Relaxed structures: LaPtAl

Films of LaPtAl with (001) faces were cut to different thicknesses. Each has the bulk's composition, and bare surfaces. The in-plane lattice was held at the bulk's, and all atoms relaxed.

LaPtAl (Pnma), relaxed in PBEsol:
{"group": "Pnma", "cell": {"a": 7.228, "b": 4.499, "c": 7.797}, "sites": [["Al", "4c", 0.1419, 0.25, 0.4333], ["La", "4c", 0.0349, 0.25, 0.8223], ["Pt", "4c", 0.2142, 0.75, 0.6148]]}

The (001) surface of LaPtAl (Pnma), 3.9 Å film, relaxed in PBEsol:
6
Lattice="7.2285 0 0 0 4.499 0 0 0 15.7715" pbc="T T F"
La 3.616 3.374 6.383
Pt 5.449 1.125 7.401
Al 0.764 1.125 7.892
Al 6.465 3.374 7.88
Pt 1.779 3.374 8.371
La 3.613 1.125 9.389

The (001) surface of LaPtAl (Pnma), 7.8 Å film, relaxed in PBEsol:
12
Lattice="7.2285 0 0 0 4.499 0 0 0 19.6698" pbc="T T F"
La 3.507 3.374 6.365
Pt 5.549 1.125 7.225
Al 0.91 1.125 7.335
Al 6.314 3.374 8.109
Pt 1.664 3.374 8.527
La 3.741 1.125 9.318
La 0.127 1.125 10.352
Pt 5.279 3.374 11.143
Al 2.7 3.374 11.56
Al 4.525 1.125 12.335
Pt 1.935 1.125 12.445
La 7.121 3.374 13.305

The (001) surface of LaPtAl (Pnma), 11.7 Å film, relaxed in PBEsol:
18
Lattice="7.2285 0 0 0 4.499 0 0 0 23.5681" pbc="T T F"
La 3.402 3.374 6.415
Pt 5.532 1.125 7.176
Al 0.893 1.125 7.348
Al 6.267 3.374 8.152
Pt 1.612 3.374 8.652
La 3.803 1.125 9.311
La 0.165 1.125 10.364
Pt 5.175 3.374 10.967
Al 2.556 3.374 11.226
Al 4.672 1.125 12.343
Pt 2.054 1.125 12.601
La 7.064 3.374 13.204
La 3.425 3.374 14.257
Pt 5.617 1.125 14.916
Al 0.961 1.125 15.416
Al 6.335 3.374 16.22
Pt 1.696 3.374 16.393
La 3.826 1.125 17.154

The (001) surface of LaPtAl (Pnma), 15.6 Å film, relaxed in PBEsol:
24
Lattice="7.2285 0 0 0 4.499 0 0 0 27.4663" pbc="T T F"
La 3.456 3.374 6.406
Pt 5.573 1.125 7.182
Al 0.935 1.125 7.353
Al 6.284 3.374 8.178
Pt 1.641 3.374 8.644
La 3.816 1.125 9.303
La 0.186 1.125 10.36
Pt 5.185 3.374 10.924
Al 2.574 3.374 11.247
Al 4.658 1.125 12.334
Pt 2.068 1.125 12.623
La 6.995 3.374 13.188
La 3.381 3.374 14.279
Pt 5.682 1.125 14.843
Al 1.044 1.125 15.132
Al 6.188 3.374 16.219
Pt 1.571 3.374 16.542
La 3.8 1.125 17.106
La 0.202 1.125 18.163
Pt 5.255 3.374 18.822
Al 2.67 3.374 19.288
Al 4.55 1.125 20.113
Pt 1.959 1.125 20.284
La 7.071 3.374 21.06
